Computed properties of ScV (R-3m)

The starting structure is that of Ti (Fm-3m), with Ti replaced by equal parts of Sc and V in one ordered arrangement.

How was it computed?
We optimised the atoms and lattice with plane-wave PBEsol in VASP, keeping the symmetry. We then ran r2SCAN (VASP) on the result. For comparison we relaxed it with the machine-learned potential MACE-MPA-0 and PBE (GPAW).

Computing times, on virtual CPUs of a shared server
Method | k-points | One run
PBEsol (VASP) | 15×15×15 | not given
PBE (GPAW) | 15×15×15 | 3.8 min on 2 CPUs
r2SCAN (VASP) | 15×15×15 | not given
MACE-MPA-0 | n/a | under 1 s on 1 CPU
One run is the wall time to compute the 2-atom cell from scratch, at fixed geometry with those k-points, plus any analysis of its bands, orbitals and charges, which differs between methods.

A machine-learned potential finds that this structure, once disturbed, distorts and gains at least 221 meV per atom. The density of states is a broadened average over interpolated bands, and can be 20% or more from the value at the Fermi level itself. The properties listed below are for a state without spin. A further run found that under PBEsol a magnetic state lies lower, so the missing moment comes from the set-up and isn't that functional's prediction. The Fermi velocity is from interpolated bands, which at times puts it 10 to 20% too low.

Where are the atoms?
The crystal is trigonal (R-3m). Its primitive cell in extended XYZ format, in Å:
2
Lattice="1.4519 0.8383 4.726 -1.4519 0.8383 4.726 0 -1.6765 4.726" pbc="T T T"
Sc 0 0 0
V 0 0 7.089

What is known of its stability?
At 0 K, MACE-MPA-0 finds it unstable, with imaginary vibration in a supercell of 16 atoms (down to 144i cm⁻¹). In PBEsol it is unstable against its elements, as long as it has no moment.

What does the calculation predict?
Property | PBEsol | MACE-MPA-0 | r2SCAN | PBE
Formation energy (eV/atom) | 0.435 | 0.424 | n/a | 0.406
Volume per atom (Å³) | 17.26 | 18.42 | n/a | 18.05
Density of states at E_F (states/eV per atom) | 1.46 | n/a | 1.25 | 1.51
Mean Fermi velocity (10⁵ m/s) | 3.3 | n/a | 3.4 | 3.0

It has no band gap in PBEsol, and the states at the Fermi level are mainly V d and Sc d.